Relaxed structures from a DFT study of interstitial Mo in BaTiO3 (P4mm)

They can include metastable forms and reference structures, such as a clean host or a free molecule. Learned potentials proposed many of the starting structures, and made any amorphous part.

A periodic cell (Ba12MoO36Ti12, charge +2, atomic moments summing to 3.7 μB), relaxed in r2SCAN:
61
Lattice="-3.972 -7.944 -4.1134 3.972 -7.944 4.1134 -7.944 3.972 4.1134" pbc="T T T"
Ti -6.027 -5.874 -2.175
Mo -3.966 -7.941 -2.056
O -1.97 -11.9 -2.032
O -3.953 -9.978 -2.003
O -6.004 -7.929 -1.983
O -1.926 -7.932 -1.974
O -7.93 -5.937 -2.025
O -3.97 -5.902 -1.959
O -1.984 -3.963 -2.022
Ba -3.956 -11.855 -0.016
Ba -7.911 -7.927 -0.034
Ba -0.034 -7.919 -0.014
Ba -7.962 -3.954 -0.031
Ba -3.974 -3.993 -0.004
O -1.966 -13.893 0.114
O -5.909 -9.875 0.107
O -9.926 -5.934 0.092
O -5.936 -1.994 0.121
O -1.967 -1.965 0.105
O -1.986 -9.907 0.178
O -5.951 -5.948 0.169
O -1.98 -5.94 0.172
Ba -3.941 -7.889 0.627
Ti -5.956 -9.905 1.939
Ti -9.858 -6.016 1.917
Ti -2.053 -2.034 1.942
Ti -9.868 -1.91 1.94
O -5.916 -11.911 2.022
Ti -1.941 -9.942 2.013
O 1.927 -7.931 1.995
Ti -5.99 -5.881 2.009
Ti -1.917 -5.901 2.018
Ti -5.963 -1.962 1.952
O -1.987 -11.915 2.129
O 0.015 -9.961 2.119
O -7.955 -5.957 2.111
O 0.023 -5.899 2.1
O -5.989 -3.946 2.131
O -1.976 -3.944 2.121
O -3.962 -1.995 2.097
O -7.945 -1.944 2.087
O -5.923 0.016 2.076
O -3.966 -9.942 2.18
O -5.984 -7.949 2.177
O -1.916 -7.931 2.196
O -3.973 -5.893 2.197
Ba -3.979 -3.952 4.039
Ba -7.955 -7.963 4.07
Ba -3.96 -7.926 4.133
Ba 0.04 -7.939 4.072
Ba -7.946 0.049 4.055
O -5.993 -9.947 4.234
O -6.008 -5.96 4.191
O -1.926 -5.94 4.18
O -5.982 -1.934 4.167
Ti -6.015 -5.974 6.006
Ti -1.954 -5.98 6.004
Ti -5.993 -1.939 5.987
O -3.958 -5.997 6.102
O -3.985 -1.943 6.116
Ba -3.991 -3.977 7.618

A periodic cell (Ba12MoO36Ti12, atomic moments summing to 1.9 μB), relaxed in r2SCAN:
61
Lattice="-3.972 -7.944 -4.1134 3.972 -7.944 4.1134 -7.944 3.972 4.1134" pbc="T T T"
Ti -5.934 -5.964 -2.162
Mo -3.978 -7.944 -2.04
O -7.952 -5.956 -2.018
O -3.95 -5.846 -1.954
Ba -3.942 -11.906 0.011
Ba -0.037 -7.931 -0.003
Ba -7.934 -3.982 -0.043
Ba -3.96 -3.984 0.026
O -1.962 -13.905 0.096
O -5.908 -9.887 0.102
O -5.938 -5.972 0.145
O -9.952 -5.948 0.065
O -5.939 -2.01 0.113
O -1.963 -1.981 0.095
O -1.998 -9.912 0.16
O -1.99 -5.963 0.153
Ba -3.934 -7.919 0.619
Ti -9.949 -5.964 1.927
Ti -1.935 -9.989 2.021
Ti -5.957 -9.938 1.969
Ti -6.029 -5.922 2.014
Ti -1.944 -5.91 2.033
Ti -9.915 -1.971 1.954
Ti -5.956 -1.992 1.969
Ti -2.006 -2.008 1.98
O -1.982 -11.904 2.116
O 0.007 -9.964 2.118
O -7.947 -5.963 2.095
O 0.018 -5.923 2.105
O -9.841 -3.958 2.088
O -5.991 -3.969 2.118
O -1.989 -3.985 2.115
O 1.991 -3.982 2.061
O -0.012 -2.1 2.135
O -7.936 -1.956 2.087
O -3.991 -2.02 2.112
O -5.936 0.002 2.08
O -2.083 -0.017 2.1
O -3.977 -9.957 2.19
O -5.986 -7.949 2.173
O -1.918 -7.943 2.195
O -3.963 -5.915 2.203
Ba -3.975 -3.965 4.042
Ba -7.973 -7.961 4.061
Ba -3.947 -7.952 4.147
Ba 0.034 -7.963 4.073
Ba -7.97 0.012 4.055
Ba -3.955 0.002 4.093
O -6.002 -9.959 4.197
O -6.013 -5.966 4.178
O -1.932 -5.957 4.187
O -5.989 -1.951 4.166
Ti -5.992 -6.006 6.026
Ti -1.909 -6.003 6.037
Ti -6.001 -1.938 6.008
O -3.985 -6.014 6.097
O -6.019 -3.963 6.1
O -1.951 -3.974 6.127
O -3.977 -1.953 6.115
O -5.954 -7.926 6.172
Ba -4 -3.994 7.616

A periodic cell (Ba12MoO36Ti12, charge +6), relaxed in r2SCAN:
61
Lattice="-3.972 -7.944 -4.1134 3.972 -7.944 4.1134 -7.944 3.972 4.1134" pbc="T T T"
Mo -4.46 -7.917 -2.393
O -2.468 -7.911 -2.21
O -2.075 -3.987 -2.033
O -4.008 -9.692 -1.753
Ti -6.097 -5.756 -1.813
O -4.014 -6.137 -1.748
O -5.819 -7.929 -1.283
Ba -3.904 -11.886 0.018
Ba -3.911 -3.98 0.027
Ba -8.033 -3.925 -0.009
O -6.016 -5.814 0.095
O -5.941 -2.039 0.079
O -1.945 -9.908 0.199
O -1.919 -5.961 0.179
Ba -3.777 -7.893 0.463
O -1.578 -14.549 0.607
O -1.593 -1.356 0.607
Ti -9.901 -6.042 1.916
Ti -5.971 -1.972 1.904
Ti -9.894 -1.878 1.892
Ti -1.832 -9.899 2.025
Ti -5.857 -9.795 1.962
O -5.999 -7.951 2.022
Ti -1.781 -5.99 2.02
Ti -5.926 -5.852 1.997
O -8.052 -2.029 2.028
O -5.968 -0.044 2.028
O -3.932 1.896 2.048
O -1.969 -11.924 2.069
O -4.011 -9.931 2.136
O -8.07 -5.885 2.072
O -4.059 -5.91 2.128
O -5.995 -3.953 2.113
O -1.92 -3.956 2.064
O 1.888 -3.963 2.084
O -3.951 -1.987 2.074
O 0.06 -9.969 2.157
O -1.869 -7.951 2.19
O 0.069 -5.956 2.159
Ti -2.115 -2.172 2.288
Ba -8.021 -8.005 4.025
Ba -7.992 -3.964 4.017
Ba -3.985 -4.031 4.007
Ba -7.986 0.07 4.022
Ba -3.942 -7.955 4.064
Ba 0.122 -7.982 4.085
O -6.067 -6.026 4.061
O -1.926 -6.005 4.104
O -6.032 -1.951 4.07
O -6.045 -9.895 4.15
O -1.998 -2.084 4.201
Ba -4.074 0.028 4.152
O -6.029 1.961 4.209
Ti -5.977 -5.961 5.833
Ti -5.954 -2.014 5.84
Ti -1.916 -6.044 5.908
O -4.03 -6.063 6.017
O -1.83 -4.105 6.008
O -5.976 -4.007 6.026
O -4.074 -1.924 6.081
Ba -3.72 -4.013 7.415

A periodic cell (Ba12MoO36Ti12, charge +1, atomic moments summing to 2.8 μB), relaxed in r2SCAN:
61
Lattice="-3.972 -7.944 -4.1134 3.972 -7.944 4.1134 -7.944 3.972 4.1134" pbc="T T T"
Ti -5.975 -5.916 -2.152
O -1.964 -11.913 -2.031
Mo -3.973 -7.944 -2.05
O -7.949 -5.925 -2.016
O -3.969 -5.868 -1.966
O -1.98 -3.948 -2.024
Ba -3.942 -11.873 -0.003
Ba -7.929 -7.921 -0.025
Ba -0.028 -7.917 -0.006
Ba -7.952 -3.954 -0.032
Ba -3.965 -3.978 0.011
O -1.956 -13.902 0.124
O -5.897 -9.866 0.095
O -9.942 -5.923 0.09
O -5.935 -1.993 0.115
O -1.958 -1.957 0.107
O -1.993 -9.901 0.168
O -5.94 -5.958 0.156
O -1.985 -5.945 0.163
Ba -3.932 -7.887 0.635
Ti -5.954 -9.907 1.936
Ti -9.912 -5.97 1.926
Ti -9.902 -1.951 1.946
O -5.919 -11.9 2.013
Ti -1.933 -9.958 2.019
Ti -6.018 -5.888 2.011
Ti -1.931 -5.882 2.026
Ti -5.955 -1.965 1.958
Ti -2.01 -1.991 1.956
O -1.993 -11.9 2.133
O 0.014 -9.958 2.114
O -7.941 -5.963 2.106
O 0.025 -5.903 2.099
O -9.841 -3.96 2.13
O -5.99 -3.954 2.123
O -1.984 -3.959 2.122
O 0.012 -2.073 2.105
O -3.982 -2 2.103
O -7.934 -1.94 2.087
O -5.927 0.024 2.077
O -2.076 0.016 2.12
O -3.975 -9.941 2.181
O -5.982 -7.951 2.177
O -1.917 -7.935 2.199
O -3.967 -5.898 2.202
Ba -3.978 -3.95 4.035
Ba -7.952 0.041 4.046
Ba -7.96 -7.958 4.065
Ba -3.96 -7.934 4.142
Ba 0.04 -7.941 4.068
O -6.002 -9.956 4.229
O -6.008 -5.96 4.181
O -1.922 -5.941 4.179
O -5.983 -1.934 4.164
Ti -6 -5.992 6.006
Ti -1.927 -5.98 6.01
Ti -5.998 -1.925 5.991
O -3.965 -5.994 6.097
O -6.017 -3.956 6.105
O -3.972 -1.942 6.109
Ba -3.994 -3.977 7.602

A periodic cell (Ba12MoO36Ti12, charge +3, atomic moments summing to 2.8 μB), relaxed in r2SCAN:
61
Lattice="-3.972 -7.944 -4.1134 3.972 -7.944 4.1134 -7.944 3.972 4.1134" pbc="T T T"
Mo -3.667 -7.624 -2.312
Ti -6.037 -5.861 -2.194
O -3.885 -9.681 -2.072
O -5.708 -7.857 -2.037
Ti -1.815 -5.791 -1.865
O -1.841 -8.052 -1.793
O -4.082 -5.798 -1.783
Ba -3.938 -11.867 -0.079
Ba -7.896 -7.905 -0.085
O -5.89 -9.864 0.006
Ba -8.009 -3.927 -0.025
Ba -3.994 -3.942 0.03
O -1.95 -1.949 0.03
O -1.956 -13.874 0.091
O -9.883 -5.924 0.074
O -1.944 -5.904 0.075
O -5.928 -1.958 0.096
O -1.993 -9.973 0.176
O -6.002 -5.958 0.175
Ba -3.964 -7.912 0.447
Ti -5.981 -9.929 1.797
Ti -9.822 -6.02 1.909
Ti -1.987 -1.992 1.879
Ti -5.922 -1.924 1.926
Ti -1.997 -9.993 1.981
Ti -1.939 -5.963 2.028
Ti -6.006 -5.879 1.985
O 0.038 -5.892 2.04
O -5.893 0.022 2.031
O -3.953 1.977 2.047
O -2.026 -11.889 2.143
O 0.019 -9.971 2.071
O -9.927 -7.924 2.052
O -1.924 -7.878 2.113
O -7.919 -5.997 2.117
O -3.906 -5.9 2.113
O -5.953 -3.939 2.096
O -1.89 -3.864 2.057
O -7.909 -1.915 2.058
O -3.892 -1.907 2.051
O -3.991 -9.928 2.159
O -5.948 -8.019 2.169
Ba 0.056 -7.929 4.024
Ba -3.964 -3.951 3.953
Ba -7.931 -8.038 4.062
Ba -3.949 -7.928 4.071
O -5.984 -5.984 4.145
O -1.904 -5.937 4.089
Ba -7.941 -3.98 4.111
O -5.961 -1.912 4.114
Ba -7.884 0.11 4.071
O -6.388 -10.36 4.659
Ti -1.947 -5.979 5.943
Ti -5.999 -1.936 5.934
Ti -6.064 -5.986 5.959
O -3.902 -6.047 6.001
O -6.048 -3.955 6.016
O -1.935 -3.971 6.068
O -3.963 -1.961 6.054
O -5.927 -7.92 6.161
Ba -4.065 -4.077 7.477

A periodic cell (Ba12MoO36Ti12, charge +5, atomic moments summing to 0.9 μB), relaxed in r2SCAN:
61
Lattice="-3.972 -7.944 -4.1134 3.972 -7.944 4.1134 -7.944 3.972 4.1134" pbc="T T T"
Mo -3.972 -7.511 -2.383
O -3.967 -9.531 -2.16
O -2.034 -3.973 -2.043
O -2.16 -7.944 -1.753
Ti -6.125 -5.81 -1.815
Ti -1.833 -5.8 -1.841
O -5.773 -7.93 -1.73
O -3.963 -6 -1.366
Ba -3.92 -11.896 -0.02
O -5.889 -9.959 0.033
Ba -0.041 -7.983 -0.04
Ba -8.081 -3.899 0.036
O -9.909 -5.927 0.109
O -6.11 -5.923 0.138
O -1.845 -5.892 0.136
Ba -3.954 -3.894 0.085
O -5.932 -1.978 0.087
O -1.97 -1.933 0.091
O -2.027 -9.978 0.201
Ba -3.947 -7.973 0.464
O -1.401 -14.282 0.614
Ti -5.966 -9.946 1.807
Ti -9.856 -6.028 1.937
Ti -2.005 -2.023 1.941
Ti -5.908 -1.911 1.909
Ti -1.969 -9.956 2.015
Ti -1.828 -5.976 2.033
Ti -5.959 -5.852 2.024
O -7.968 -1.951 2.033
O -5.904 -0.008 2.028
O 0.002 -9.97 2.072
O -6.025 -8.072 2.147
O -1.91 -7.914 2.14
O -8.018 -5.931 2.129
O -4.027 -5.921 2.095
O 0.064 -5.937 2.142
O -5.989 -3.969 2.096
O 1.923 -3.967 2.078
O -1.864 -3.891 2.088
O -3.927 -1.934 2.085
O -1.977 -11.928 2.16
O -4.024 -9.994 2.191
Ba -3.952 -3.989 3.937
Ba -3.992 -7.966 4.043
Ba -7.986 -8.057 4.057
Ba 0.119 -7.93 4.062
O -6.04 -6.019 4.111
O -1.922 -5.972 4.074
O -6.016 -1.938 4.056
Ba -3.971 0.014 4.096
Ba -7.899 0.116 4.065
O -6.543 -10.31 4.702
Ti -5.955 -1.995 5.822
O -3.935 -6.125 5.943
Ti -6.092 -6.007 5.919
Ti -1.975 -6.015 5.895
O -6.047 -3.976 5.993
O -4.043 -2.008 6.048
O 0.025 -5.983 6.116
O -1.93 -4.041 6.06
Ba -4.005 -4.201 7.379

A periodic cell (Ba12MoO36Ti12, charge +3, atomic moments summing to 2.8 μB), relaxed in r2SCAN:
61
Lattice="-3.972 -7.944 -4.1134 3.972 -7.944 4.1134 -7.944 3.972 4.1134" pbc="T T T"
Ba -3.946 -7.897 -3.477
Ti -5.965 -5.877 -2.115
O -1.969 -11.928 -1.987
O -7.965 -5.951 -2.002
O -1.962 -3.945 -1.997
O -3.949 -9.96 -1.938
O -5.991 -7.966 -1.941
O -1.91 -7.933 -1.919
O -3.986 -5.896 -1.919
Ba -3.985 -3.969 -0.069
Ba -3.962 -7.926 0.006
Ba -7.983 -3.959 -0.025
O -5.984 -9.949 0.126
O -1.967 -9.95 0.122
O -6.012 -5.966 0.082
O -1.932 -5.949 0.065
O -5.983 -1.946 0.061
O -1.946 -1.946 0.097
O -1.985 -13.899 0.163
O -9.929 -5.946 0.177
Ti -1.996 -9.911 1.945
Ti -5.858 -9.817 1.935
Ti -6.038 -5.966 1.892
Ti -1.988 -5.987 1.885
Ti 1.865 -5.844 1.931
Ti -5.988 -1.969 1.873
Ti -1.996 -1.97 1.93
Ti -9.901 -5.97 2.005
O -3.951 -6.009 1.992
O -6.021 -3.962 1.996
O -1.943 -3.981 2.025
Ti -9.842 -1.965 2.015
O -3.987 -1.953 2.007
O -5.974 -11.908 2.14
O -2.014 -11.9 2.126
O -3.98 -9.91 2.088
O 0.011 -9.938 2.092
O -5.97 -7.948 2.09
O -1.956 -7.947 2.073
O 2.005 -7.939 2.123
O -7.926 -5.994 2.118
O 0.017 -5.959 2.087
O -7.923 -1.936 2.099
O -5.959 0.014 2.08
O -7.935 -9.948 2.151
Ba -3.989 -3.987 3.52
Ba -7.952 -7.988 4.095
Ba -3.968 -7.897 4.061
Ba 0.043 -7.942 4.07
Ba -7.91 -3.975 4.075
Ba -0.028 -3.961 4.081
Ba -3.981 -0.032 4.067
Ba -7.939 0.062 4.089
O -5.949 -5.954 4.218
O -1.975 -5.952 4.207
O -5.947 -1.98 4.228
O -5.948 -9.917 4.289
Ti -6.075 -6.066 6.047
Ti -1.871 -6.067 6.026
O -3.955 -5.943 6.222
Mo -3.973 -3.978 6.194

A periodic cell (Ba12MoO36Ti12, charge +4, atomic moments summing to 1.9 μB), relaxed in r2SCAN:
61
Lattice="-3.972 -7.944 -4.1134 3.972 -7.944 4.1134 -7.944 3.972 4.1134" pbc="T T T"
Ti -6.075 -6.027 -2.275
O -3.893 -6.046 -2.221
O -1.973 -11.909 -2.033
O -3.947 -9.897 -2.047
Ba -4.194 -4.011 -0.851
Ba -7.887 -3.976 -0.093
Ba -3.916 -11.904 0.019
O -1.998 -9.847 -0.011
Ba -3.889 -7.776 -0.027
O -5.903 -5.964 0.038
Ba -0.041 -3.982 -0.023
O -5.874 -9.78 0.117
O -9.904 -5.934 0.077
O -5.922 -1.97 0.095
O -2.284 -5.408 0.542
O -2.31 -2.535 0.526
Mo -3.514 -3.952 1.619
Ti -9.917 -1.979 1.732
Ti -2.062 -9.873 1.802
O -2.114 -11.902 1.851
O -0.008 -9.884 1.931
Ti -5.952 -5.991 1.901
Ti -9.894 -5.865 1.924
Ti -5.983 -1.933 1.933
Ti -5.923 -9.904 1.977
O -1.968 -7.907 2.024
O -5.566 -3.965 1.964
O -1.972 -0.025 2.028
O -5.893 -11.918 2.07
O -7.892 -9.892 2.117
O -3.93 -9.863 2.052
O -5.887 -7.88 2.095
O 0.009 -5.972 2.133
O -7.875 -5.867 2.051
O -9.887 -3.945 2.074
O -7.91 -2.05 2.083
O -5.909 -0.05 2.148
O -3.937 1.923 2.081
O 1.986 -8.071 2.208
Ti -1.84 -6.066 2.27
O -3.959 -5.835 2.321
O -3.968 -2.087 2.341
Ti -1.829 -1.867 2.252
O -1.976 -3.96 2.706
Ba -7.949 -7.912 3.932
O -5.881 -9.949 4.058
Ba 0.051 -8.101 4.11
Ba -3.949 -7.937 4.088
O 1.958 -6.014 4.138
O -5.97 -5.892 4.143
Ba -7.914 -3.925 4.066
Ba -3.993 0.004 4.115
O -1.931 -6.093 4.265
O -5.998 -2.031 4.296
Ba -4.025 -3.94 4.503
Ti -6.006 -5.954 5.919
O -5.925 -7.991 6.069
Ti -2.011 -5.988 6.132
Ti -5.967 -1.893 6.11
O -3.943 -6.02 6.242
Ba -3.963 -3.989 8.167

A periodic cell (Ba26MoO78Ti26, charge +4, atomic moments summing to 1.9 μB), relaxed in r2SCAN:
131
Lattice="11.9159 3.972 0 0 11.9159 -4.1134 3.972 0 12.3402" pbc="T T T"
Ti 9.952 9.899 -2.17
Ti 5.992 9.951 -2.15
Ti 9.917 13.87 -2.201
Ti 2.093 9.8 -2.107
O 1.937 7.944 -1.996
O 5.949 7.959 -2.01
O 3.97 9.936 -1.987
O 11.909 9.916 -1.993
O 7.957 9.97 -2.02
O 5.978 11.946 -2
O 10.016 12.004 -2.026
O 8.014 13.984 -2.031
O 11.98 14.199 -1.985
O 2.023 11.813 -1.619
Ba 7.935 3.983 -0.087
Ba 7.92 7.957 -0.066
Ba 3.984 3.988 -0.038
Ba 3.987 7.924 -0.011
Ba 11.915 7.892 -0.026
Ba 7.952 11.922 -0.038
Ba 11.895 11.925 -0.009
O 5.962 1.994 0.12
O 1.977 5.943 0.115
O 5.955 5.933 0.092
O 9.978 5.945 0.104
O 5.968 9.919 0.097
O 9.935 9.92 0.083
Ba 4.029 11.883 0.061
O 9.932 13.92 0.138
O 1.975 9.842 0.167
O 1.515 1.495 0.584
Mo 12.25 4.29 1.759
Ti 5.894 5.943 1.936
Ti 1.932 5.998 1.95
Ti 9.802 6.06 1.945
Ti 5.977 9.901 1.941
Ti 9.904 9.955 1.916
Ti 6.013 2.004 1.951
Ti 1.99 9.869 1.988
Ti 9.875 13.895 1.983
O 3.976 1.995 2.091
O 1.997 3.956 2.086
O 5.964 3.955 2.108
O 10.238 4.054 2.091
O 3.989 5.926 2.091
O 7.965 5.893 2.086
O 1.986 7.897 2.122
O 5.982 7.908 2.074
O 9.923 7.935 2.093
O 3.978 9.891 2.103
O 7.958 9.906 2.07
O 11.921 9.901 2.091
O 5.963 11.9 2.085
O 9.916 11.881 2.091
O 7.933 13.879 2.092
O 11.902 13.856 2.154
Ti 2.164 2.157 2.323
O 11.809 5.997 2.456
Ba 3.959 11.876 3.962
Ba 7.962 3.981 4.108
Ba 3.978 7.905 4.062
Ba 7.944 7.935 4.073
O 6.003 9.887 4.15
Ba 7.94 11.886 4.052
Ba 11.852 11.873 4.064
O 13.85 13.834 4.138
O 2.026 2.044 4.229
O 5.968 1.991 4.201
Ba 4.036 4.031 4.159
O 5.982 5.965 4.225
Ba 11.862 7.988 4.174
O 9.903 9.926 4.244
O 13.892 9.905 4.217
O 9.866 13.874 4.243
O 9.854 5.962 4.304
Ba 11.861 3.95 4.574
Ti 13.776 13.78 5.945
Ti 5.968 1.985 6.041
O 3.975 9.802 6.025
Ti 5.989 9.86 5.967
Ti 5.959 5.954 6.062
Ti 9.861 6.025 6.123
Ti 13.882 9.906 6.051
Ti 9.895 9.968 6.081
O 5.97 11.93 6.087
Ti 9.861 13.898 6.068
O 3.973 2 6.217
O 5.97 3.98 6.195
O 13.912 3.991 6.238
O 3.974 5.984 6.21
O 11.927 5.992 6.249
Ti 13.905 5.98 6.183
O 5.987 7.95 6.215
O 13.905 7.968 6.229
O 7.92 9.932 6.216
O 11.9 9.94 6.224
O 9.881 11.92 6.241
O 13.86 11.91 6.187
O 11.886 13.864 6.178
O 9.881 3.944 6.285
O 7.921 5.969 6.268
O 9.899 7.954 6.252
Ba 3.81 11.773 7.421
O 5.978 2.009 8.228
Ba 3.972 4.006 8.17
Ba 7.94 3.992 8.193
Ba 11.853 3.964 8.222
O 13.88 6.016 8.245
Ba 3.98 7.947 8.154
Ba 7.933 7.955 8.2
Ba 11.873 7.985 8.188
Ba 7.886 11.922 8.213
Ba 11.896 11.905 8.181
O 9.904 5.976 8.347
O 13.911 9.96 8.344
O 13.911 13.918 8.308
O 5.941 5.948 8.372
O 5.921 10.003 8.403
O 9.9 9.956 8.354
Ti 5.938 1.97 10.005
O 13.766 3.991 10.124
Ti 13.817 6.002 10.086
O 3.972 2.019 10.198
Ti 5.93 5.897 10.199
Ti 9.878 5.978 10.18
O 9.918 3.969 10.328
O 7.925 5.966 10.34
O 11.918 6 10.297
O 13.892 7.958 10.294
O 7.881 1.992 10.381
O 5.948 3.933 10.37

A periodic cell (Ba26MoO78Ti26, charge +2, atomic moments summing to 3.7 μB), relaxed in r2SCAN:
131
Lattice="11.9159 3.972 0 0 11.9159 -4.1134 3.972 0 12.3402" pbc="T T T"
Ti 2.066 9.856 -2.152
Ti 9.936 9.925 -2.159
Ti 9.853 13.82 -2.164
Ti 5.978 9.944 -2.145
O 1.999 7.948 -1.992
O 5.956 7.953 -1.995
O 3.967 9.922 -1.993
O 7.942 9.944 -2.004
O 11.919 9.941 -2
O 2.035 11.921 -1.954
O 5.943 11.923 -1.995
O 9.918 11.918 -1.997
O 7.945 13.884 -2.006
O 11.913 13.852 -1.96
Ba 3.988 3.986 -0.045
Ba 7.95 3.972 -0.046
Ba 3.983 7.939 -0.013
Ba 11.92 7.937 -0.044
Ba 7.926 7.958 -0.043
Ba 3.964 11.916 0.009
Ba 7.931 11.908 -0.012
Ba 11.914 11.929 0.003
O 1.979 1.979 0.124
O 5.957 1.983 0.118
O 9.944 5.95 0.109
O 1.985 5.952 0.117
O 5.967 5.953 0.11
O 5.953 9.93 0.113
O 9.934 9.928 0.114
O 1.976 9.934 0.172
O 9.934 13.906 0.168
Ti 9.847 6.035 1.94
Ti 9.93 9.94 1.948
Ti 5.956 1.984 1.955
Ti 2.061 2.066 1.95
Ti 5.931 5.948 1.952
Ti 1.974 5.962 1.952
Ti 2.032 9.876 2.018
Ti 5.978 9.913 1.957
Ti 9.886 13.865 2.012
O 3.975 2.004 2.112
O 2.001 3.968 2.114
O 5.976 3.968 2.107
O 9.883 3.971 2.147
Mo 11.917 3.97 2.081
O 3.982 5.942 2.1
O 7.953 5.966 2.102
O 11.918 6.005 2.148
O 1.999 7.915 2.12
O 5.964 7.932 2.095
O 9.921 7.937 2.106
O 3.98 9.903 2.124
O 7.948 9.919 2.094
O 11.92 9.911 2.106
O 5.952 11.914 2.103
O 9.917 11.889 2.123
O 7.934 13.882 2.119
O 11.908 13.851 2.195
Ba 3.986 11.913 4.028
Ba 3.99 3.98 4.097
Ba 7.958 3.975 4.114
Ba 3.987 7.915 4.083
Ba 7.95 7.934 4.08
Ba 11.914 7.932 4.117
Ba 7.941 11.899 4.083
Ba 11.897 11.887 4.085
O 5.961 1.991 4.229
O 5.97 5.957 4.227
O 5.987 9.899 4.179
O 9.928 9.916 4.234
O 13.904 9.92 4.231
O 9.908 13.879 4.24
O 13.894 13.851 4.196
O 1.981 1.988 4.288
O 9.938 5.953 4.288
Ba 11.92 3.98 4.763
Ti 5.999 9.874 6.004
Ti 13.86 13.844 6.015
Ti 5.971 1.985 6.07
Ti 5.952 5.945 6.066
Ti 9.884 6.021 6.132
Ti 13.951 6.02 6.133
O 3.979 9.876 6.125
Ti 9.931 9.944 6.067
Ti 13.9 9.929 6.064
O 6.009 11.925 6.121
Ti 9.915 13.899 6.069
O 3.984 2.011 6.24
O 5.969 3.985 6.216
O 3.979 5.976 6.218
O 7.936 5.978 6.244
O 5.974 7.95 6.21
O 9.912 7.957 6.247
O 13.92 7.967 6.241
O 7.941 9.921 6.212
O 11.914 9.927 6.223
O 9.916 11.911 6.229
O 13.888 11.911 6.219
O 11.917 13.882 6.209
O 9.886 3.958 6.313
O 13.943 3.97 6.318
O 11.909 6.01 6.315
Ba 3.974 11.915 7.612
Ba 3.989 4.002 8.199
Ba 7.949 3.992 8.201
Ba 3.976 7.955 8.183
Ba 7.944 7.952 8.205
Ba 11.898 7.973 8.206
Ba 7.931 11.913 8.185
Ba 11.896 11.902 8.185
O 5.987 2.016 8.297
Ba 11.899 3.976 8.279
O 13.898 6.01 8.312
O 13.911 13.907 8.346
O 5.958 5.977 8.352
O 9.911 5.983 8.357
O 5.946 9.944 8.357
O 9.918 9.941 8.356
O 13.905 9.946 8.35
Ti 5.997 2.024 10.114
Ti 13.859 6.01 10.131
O 3.981 2.045 10.241
O 13.856 3.973 10.233
Ti 5.953 5.952 10.185
Ti 9.907 5.979 10.193
O 7.944 2.004 10.332
O 5.972 3.983 10.326
O 9.941 3.972 10.334
O 7.946 5.966 10.345
O 11.924 5.981 10.323
O 13.893 7.959 10.332
